Relaxed structures from a DFT study of H on O's site in HfO2 (P42/nmc)

They can include metastable forms and reference structures, such as a clean host or a free molecule. Learned potentials proposed many of the starting structures, and made any amorphous part.

A periodic cell (HHf20O39, charge +1), relaxed in DD-RSH-CAM:
60
Lattice="3.5764 7.1528 -5.2019 3.5764 7.1528 5.2019 7.1528 -3.5764 -5.2019" pbc="T T T"
O 9.801 2.698 -8.071
O 8.027 4.497 -7.558
Hf 6.242 4.503 -6.484
Hf 9.834 4.499 -6.525
O 6.262 2.68 -5.493
O 9.812 2.717 -5.48
O 6.104 6.326 -5.472
O 9.874 6.288 -5.471
O 13.592 9.883 -5.479
O 7.986 4.541 -4.972
O 8.016 8.059 -4.98
O 8.049 0.943 -4.928
O 4.482 4.418 -4.93
O 11.709 8.08 -4.939
Hf 4.484 2.605 -3.952
Hf 8.031 2.754 -3.952
Hf 8.066 -0.815 -3.877
Hf 4.449 6.179 -3.878
Hf 8.039 6.306 -3.896
Hf 11.641 6.268 -3.897
Hf 8.058 9.815 -3.891
Hf 11.602 9.845 -3.883
O 6.253 -0.913 -2.873
O 2.718 2.66 -2.878
O 6.259 2.687 -2.882
O 9.802 2.716 -2.881
O 9.824 6.239 -2.879
O 6.259 6.287 -2.875
O 6.29 9.826 -2.864
O 9.83 9.841 -2.872
O 4.512 0.891 -2.38
O 8.006 4.481 -2.381
O 8.065 8.025 -2.352
O 8.066 0.834 -2.338
O 4.45 4.537 -2.338
O 11.618 8.013 -2.342
O 4.468 8.051 -2.332
O 8.047 11.663 -2.344
Hf 2.748 0.904 -1.371
Hf 9.772 4.455 -1.373
Hf 6.285 0.898 -1.32
Hf 2.653 4.475 -1.275
Hf 6.23 4.457 -1.324
Hf 6.251 8.011 -1.315
Hf 9.85 8.01 -1.283
Hf 6.283 11.614 -1.272
O 2.519 2.631 -0.271
O 6.263 2.681 -0.273
O 6.234 6.217 -0.271
O 9.997 6.189 -0.269
O 6.298 9.801 -0.278
O 8.088 4.45 0.221
O 8.11 7.969 0.23
O 4.39 4.434 0.261
O 4.486 8.047 0.307
H 0.903 0.896 0.462
Hf 4.452 6.244 1.296
Hf 8.042 6.206 1.308
O 6.262 6.287 2.321
O 4.472 8.058 2.967

A periodic cell (HHf20O39, net moment 1 μB), relaxed in DD-RSH-CAM:
60
Lattice="3.5764 7.1528 -5.2019 3.5764 7.1528 5.2019 7.1528 -3.5764 -5.2019" pbc="T T T"
O 9.791 2.659 -8.048
O 8.028 4.492 -7.539
Hf 6.23 4.488 -6.481
Hf 9.822 4.501 -6.527
O 6.257 2.682 -5.492
O 9.816 2.716 -5.479
O 6.149 6.284 -5.483
O 9.859 6.281 -5.472
O 13.545 9.843 -5.497
O 8.032 0.923 -4.942
O 4.476 4.441 -4.942
O 8.004 4.511 -4.95
O 8.008 8.053 -4.944
O 11.684 8.066 -4.94
Hf 8.043 -0.95 -3.928
Hf 4.47 2.663 -3.932
Hf 8.038 2.697 -3.935
Hf 4.438 6.312 -3.93
Hf 8.033 6.279 -3.882
Hf 11.624 6.27 -3.895
Hf 8.045 9.833 -3.894
Hf 11.611 9.842 -3.889
O 2.692 2.657 -2.888
O 6.256 2.677 -2.888
O 9.815 2.717 -2.888
O 9.823 6.225 -2.883
O 6.261 6.279 -2.855
O 6.289 9.818 -2.854
O 9.832 9.841 -2.884
O 6.239 -0.872 -2.846
O 4.466 8.048 -2.361
O 11.609 8.016 -2.351
O 8.047 11.645 -2.352
O 4.492 0.9 -2.345
O 8.07 0.873 -2.341
O 4.45 4.491 -2.342
O 8.006 4.476 -2.348
O 8.073 8.023 -2.331
Hf 2.735 0.913 -1.316
Hf 6.29 0.894 -1.337
Hf 2.66 4.5 -1.3
Hf 6.218 4.47 -1.327
Hf 9.77 4.454 -1.327
Hf 6.273 8.018 -1.332
Hf 9.861 8.025 -1.274
Hf 6.278 11.592 -1.295
O 2.581 2.683 -0.288
O 6.256 2.683 -0.285
O 6.241 6.239 -0.269
O 9.981 6.218 -0.285
O 6.282 9.8 -0.277
H 1.072 0.895 0.337
O 4.415 4.461 0.262
O 8.079 4.464 0.25
O 4.469 8.048 0.301
O 8.099 7.997 0.257
Hf 8.043 6.233 1.323
Hf 4.458 6.254 1.307
O 6.262 6.278 2.322
O 4.469 8.044 2.992

A periodic cell (HHf20O39, charge -1), relaxed in DD-RSH-CAM:
60
Lattice="3.5764 7.1528 -5.2019 3.5764 7.1528 5.2019 7.1528 -3.5764 -5.2019" pbc="T T T"
H 10.494 4.472 -9.503
O 9.852 2.576 -8.076
O 8.104 4.483 -7.551
Hf 6.275 4.461 -6.504
Hf 9.874 4.484 -6.518
O 6.301 2.681 -5.501
O 9.87 2.7 -5.51
O 6.233 6.245 -5.5
O 9.928 6.266 -5.507
O 13.529 9.841 -5.547
O 8.064 4.487 -4.957
O 8.083 0.878 -4.931
O 4.503 4.476 -4.926
O 8.068 8.03 -4.927
O 11.711 8.058 -4.908
Hf 8.084 -1.126 -4.064
Hf 4.47 6.48 -4.061
Hf 8.067 2.631 -3.908
Hf 4.459 2.722 -3.885
Hf 7.991 6.237 -3.901
Hf 11.602 6.267 -3.903
Hf 8.043 9.816 -3.907
Hf 11.659 9.85 -3.904
O 6.324 -0.787 -2.869
O 2.658 2.628 -2.909
O 6.272 2.681 -2.913
O 9.874 2.798 -2.941
O 6.22 6.247 -2.886
O 9.803 6.222 -2.913
O 6.252 9.873 -2.885
O 9.858 9.856 -2.889
O 4.508 8.048 -2.365
O 4.508 0.895 -2.331
O 8.111 1.117 -2.263
O 4.455 4.272 -2.266
O 8.004 4.491 -2.35
O 11.599 8.005 -2.339
O 8.056 8.057 -2.334
O 8.07 11.652 -2.337
Hf 6.306 0.898 -1.352
Hf 9.774 4.46 -1.354
Hf 2.699 0.904 -1.295
Hf 6.221 4.443 -1.315
Hf 2.665 4.497 -1.322
Hf 6.282 8.022 -1.305
Hf 9.848 8.055 -1.289
Hf 6.298 11.584 -1.298
O 2.666 2.688 -0.294
O 6.283 2.674 -0.276
O 6.241 6.245 -0.298
O 9.943 6.25 -0.332
O 6.309 9.81 -0.292
O 8.073 4.476 0.246
O 4.473 4.461 0.292
O 4.509 8.047 0.275
O 8.1 8.018 0.262
Hf 4.514 6.251 1.291
Hf 8.123 6.268 1.328
O 6.307 6.26 2.306
O 4.478 8.056 2.961

A periodic cell (HHf20O39, charge -2, net moment 1 μB), relaxed in DD-RSH-CAM:
60
Lattice="3.5764 7.1528 -5.2019 3.5764 7.1528 5.2019 7.1528 -3.5764 -5.2019" pbc="T T T"
O 9.827 2.563 -8.047
O 8.158 4.478 -7.573
Hf 6.351 4.509 -6.575
Hf 9.879 4.349 -6.455
O 10.132 6.233 -5.69
O 9.86 2.57 -5.482
O 6.355 2.772 -5.48
O 13.486 9.894 -5.548
O 6.184 6.209 -5.427
O 8.021 0.835 -4.997
O 8.148 4.516 -4.98
O 8.158 7.902 -4.953
O 11.782 8.06 -4.898
O 4.319 4.48 -4.775
H 6.873 -2.618 -4.297
Hf 8.099 -1.14 -4.086
Hf 4.412 6.515 -4.057
Hf 11.564 6.219 -4.022
Hf 8.013 9.7 -3.964
Hf 8.055 2.614 -3.9
Hf 11.599 9.833 -3.912
Hf 4.394 2.743 -3.757
Hf 7.879 6.186 -3.81
O 9.8 6.084 -3.051
O 6.303 -0.595 -3.03
O 9.844 2.894 -2.986
O 6.264 2.698 -2.907
O 2.539 2.722 -2.85
O 6.105 6.179 -2.805
O 6.303 9.928 -2.823
O 9.781 9.924 -2.847
O 8.028 7.98 -2.361
O 4.463 8.078 -2.365
O 11.462 8.068 -2.388
O 4.437 1.036 -2.296
O 8.143 1.175 -2.274
O 7.962 4.515 -2.332
O 8.062 11.867 -2.163
O 4.409 4.193 -2.096
Hf 6.285 0.87 -1.436
Hf 2.515 4.426 -1.393
Hf 9.831 4.482 -1.428
Hf 6.226 8.022 -1.316
Hf 2.647 0.889 -1.226
Hf 6.209 4.429 -1.209
Hf 9.777 8.152 -1.228
Hf 6.285 11.573 -1.206
O 9.697 6.287 -0.431
O 6.316 2.588 -0.253
O 6.343 6.294 -0.26
O 2.832 2.712 -0.23
O 6.22 9.758 -0.249
O 4.484 7.949 0.233
O 7.986 4.441 0.257
O 8.11 8.135 0.274
O 4.72 4.432 0.473
Hf 8.141 6.27 1.206
Hf 4.548 6.22 1.399
O 6.394 6.245 2.356
O 4.534 7.945 2.864

A periodic cell (HHf20O39, charge -3), relaxed in DD-RSH-CAM:
60
Lattice="3.5764 7.1528 -5.2019 3.5764 7.1528 5.2019 7.1528 -3.5764 -5.2019" pbc="T T T"
O 9.844 2.56 -8.058
O 8.144 4.396 -7.541
Hf 6.325 4.503 -6.586
Hf 9.866 4.329 -6.444
O 10.199 6.234 -5.744
O 13.485 9.929 -5.568
O 9.843 2.55 -5.482
O 6.4 2.789 -5.467
O 6.183 6.177 -5.401
O 8.011 0.824 -4.986
O 8.193 4.535 -4.952
O 8.235 7.854 -5.01
O 11.836 8.052 -4.858
O 4.308 4.474 -4.773
H 6.873 -2.608 -4.302
Hf 8.107 -1.154 -4.112
Hf 11.576 6.172 -4.066
Hf 4.412 6.532 -4.07
Hf 7.955 9.63 -3.978
Hf 8.069 2.621 -3.891
Hf 11.556 9.826 -3.883
Hf 7.839 6.188 -3.777
Hf 4.379 2.757 -3.725
O 6.289 -0.588 -3.05
O 9.823 6.095 -3.083
O 9.87 2.932 -3.016
O 6.266 2.712 -2.901
O 2.515 2.81 -2.873
O 6.063 6.114 -2.761
O 9.705 9.913 -2.824
O 6.293 9.976 -2.79
O 8.011 7.95 -2.376
O 4.43 8.087 -2.394
O 11.437 8.152 -2.361
O 4.4 1.057 -2.315
O 8.143 1.217 -2.252
O 7.987 4.538 -2.299
O 4.414 4.166 -2.057
O 8.041 11.926 -2.135
Hf 6.254 0.869 -1.457
Hf 9.954 4.496 -1.48
Hf 2.504 4.428 -1.413
Hf 6.178 8.02 -1.379
Hf 6.234 4.422 -1.183
Hf 9.765 8.168 -1.21
Hf 6.267 11.58 -1.178
Hf 2.628 0.878 -1.124
O 9.66 6.277 -0.454
O 6.343 6.325 -0.251
O 6.219 9.725 -0.256
O 6.347 2.557 -0.247
O 2.854 2.736 -0.235
O 4.465 7.915 0.176
O 7.908 4.45 0.322
O 8.151 8.166 0.278
O 4.751 4.403 0.505
Hf 8.131 6.299 1.181
Hf 4.583 6.199 1.387
O 6.42 6.189 2.364
O 4.613 7.955 2.751

A periodic cell (HHf20O39, charge -4, net moment 1 μB), relaxed in DD-RSH-CAM:
60
Lattice="3.5764 7.1528 -5.2019 3.5764 7.1528 5.2019 7.1528 -3.5764 -5.2019" pbc="T T T"
O 9.883 2.596 -8.009
O 8.155 4.408 -7.498
Hf 6.317 4.49 -6.628
Hf 9.881 4.256 -6.436
O 10.178 6.198 -5.777
O 13.265 9.924 -5.469
O 9.897 2.486 -5.413
O 6.401 2.819 -5.445
O 6.318 6.087 -5.347
O 7.994 0.83 -4.979
O 8.241 7.838 -5.009
O 8.321 4.473 -4.881
O 4.251 4.501 -4.768
O 11.776 8.019 -4.846
H 6.886 -2.586 -4.403
Hf 8.139 -1.126 -4.122
Hf 11.575 6.115 -4.102
Hf 4.434 6.542 -4.125
Hf 8.013 9.621 -4.004
Hf 11.63 9.827 -3.906
Hf 8.077 2.631 -3.845
Hf 7.871 6.157 -3.767
Hf 4.392 2.782 -3.718
O 6.296 -0.566 -3.102
O 9.85 6.125 -3.064
O 6.262 2.684 -2.892
O 2.519 2.889 -2.925
O 9.885 2.877 -2.908
O 6.082 6.136 -2.757
O 9.703 9.921 -2.818
O 6.308 9.953 -2.842
O 4.364 1.003 -2.362
O 8.021 7.96 -2.398
O 4.426 8.113 -2.44
O 8.118 1.171 -2.252
O 8.002 4.507 -2.284
O 11.457 8.254 -2.331
O 8.018 11.901 -2.118
O 4.441 4.166 -2.04
Hf 6.211 0.838 -1.462
Hf 2.51 4.396 -1.409
Hf 10.074 4.518 -1.409
Hf 6.181 8.032 -1.431
Hf 6.269 4.445 -1.152
Hf 9.774 8.186 -1.213
Hf 6.23 11.611 -1.168
Hf 2.525 0.839 -1.089
O 9.539 6.299 -0.477
O 6.327 2.546 -0.26
O 6.363 6.367 -0.261
O 6.165 9.735 -0.312
O 2.905 2.733 -0.241
O 4.455 7.876 0.115
O 8.132 8.232 0.253
O 7.807 4.486 0.406
O 4.794 4.404 0.525
Hf 8.096 6.373 1.185
Hf 4.544 6.19 1.39
O 6.372 6.166 2.371
O 4.638 8.034 2.605

A periodic cell (HHf20O39, charge -5), relaxed in DD-RSH-CAM:
60
Lattice="3.5764 7.1528 -5.2019 3.5764 7.1528 5.2019 7.1528 -3.5764 -5.2019" pbc="T T T"
O 9.893 2.623 -8.041
O 8.042 4.333 -7.348
Hf 6.116 4.498 -6.58
Hf 9.816 4.265 -6.454
O 10.111 6.202 -5.707
O 6.54 2.796 -5.519
O 9.902 2.478 -5.414
O 13.199 9.866 -5.433
O 6.544 6.064 -5.338
O 8.034 0.787 -4.964
O 4.444 4.468 -4.942
O 8.294 7.95 -4.901
O 11.73 8.01 -4.85
O 8.518 4.448 -4.685
H 6.87 -2.676 -4.487
Hf 8.042 -1.175 -4.198
Hf 4.463 6.476 -4.165
Hf 11.567 6.117 -4.115
Hf 8.072 2.574 -3.914
Hf 7.932 9.752 -3.909
Hf 11.601 9.833 -3.865
Hf 4.42 2.795 -3.732
Hf 7.955 6.191 -3.732
O 6.235 -0.679 -3.007
O 2.54 2.927 -2.974
O 9.914 6.399 -2.958
O 6.297 2.795 -2.945
O 9.709 9.842 -2.88
O 6.152 9.867 -2.883
O 9.877 2.727 -2.83
O 6.112 6.172 -2.782
O 4.358 8.081 -2.491
O 4.366 1.013 -2.359
O 8.032 1.132 -2.266
O 7.958 8.015 -2.334
O 11.539 8.331 -2.279
O 7.914 11.549 -2.332
O 8.095 4.657 -2.17
O 4.472 4.224 -2.116
Hf 6.087 8.053 -1.482
Hf 6.171 0.842 -1.376
Hf 2.565 4.376 -1.402
Hf 10.142 4.469 -1.309
Hf 9.795 8.108 -1.293
Hf 6.324 4.487 -1.165
Hf 6.147 11.658 -1.234
Hf 2.445 0.789 -1.107
O 9.587 6.285 -0.366
O 6.432 2.607 -0.347
O 2.919 2.698 -0.263
O 6.404 6.427 -0.261
O 6.165 9.759 -0.34
O 4.443 7.877 0.066
O 8.248 8.275 0.291
O 4.791 4.448 0.428
O 7.798 4.531 0.508
Hf 8.068 6.433 1.212
Hf 4.488 6.212 1.37
O 6.283 6.151 2.4
O 4.577 8.076 2.504

A periodic cell (HHf20O39, net moment 1 μB), relaxed in DD-RSH-CAM:
60
Lattice="3.5764 7.1528 -5.2019 3.5764 7.1528 5.2019 7.1528 -3.5764 -5.2019" pbc="T T T"
O 9.789 2.676 -8.065
O 8.024 4.486 -7.541
Hf 6.233 4.484 -6.479
Hf 9.817 4.5 -6.529
O 6.256 2.675 -5.495
O 9.826 2.711 -5.487
O 6.141 6.284 -5.485
O 9.867 6.277 -5.469
O 13.547 9.841 -5.499
O 8.045 0.916 -4.957
O 8.009 4.506 -4.952
O 4.485 4.434 -4.936
O 8.016 8.046 -4.947
O 11.685 8.059 -4.942
Hf 8.055 -0.995 -3.953
Hf 4.472 2.651 -3.932
Hf 8.046 2.677 -3.928
Hf 4.445 6.269 -3.913
Hf 8.04 6.269 -3.88
Hf 11.631 6.263 -3.895
Hf 8.03 9.822 -3.893
Hf 11.598 9.838 -3.895
O 2.699 2.668 -2.881
O 6.252 2.708 -2.894
O 9.831 2.743 -2.9
O 9.829 6.232 -2.881
O 6.262 6.26 -2.863
O 9.82 9.836 -2.886
O 6.251 -0.88 -2.834
O 6.286 9.845 -2.831
O 4.466 8.039 -2.369
O 11.608 8.026 -2.358
O 4.508 0.912 -2.35
O 8.07 0.944 -2.338
O 4.444 4.519 -2.341
O 8.015 4.487 -2.345
O 8.061 8.018 -2.334
O 8.053 11.665 -2.348
Hf 2.75 0.901 -1.324
Hf 6.301 0.893 -1.329
Hf 9.779 4.449 -1.333
Hf 2.649 4.494 -1.295
Hf 6.222 4.465 -1.335
Hf 6.265 8.02 -1.326
Hf 9.858 8.025 -1.281
Hf 6.275 11.593 -1.298
O 2.585 2.67 -0.284
O 6.269 2.681 -0.286
O 6.234 6.233 -0.277
O 9.956 6.223 -0.282
O 6.283 9.803 -0.271
H 0.927 0.859 0.309
O 4.417 4.447 0.264
O 8.085 4.461 0.252
O 4.484 8.047 0.297
O 8.09 7.995 0.254
Hf 4.474 6.245 1.297
Hf 8.065 6.229 1.317
O 6.277 6.295 2.316
O 4.481 8.065 2.993
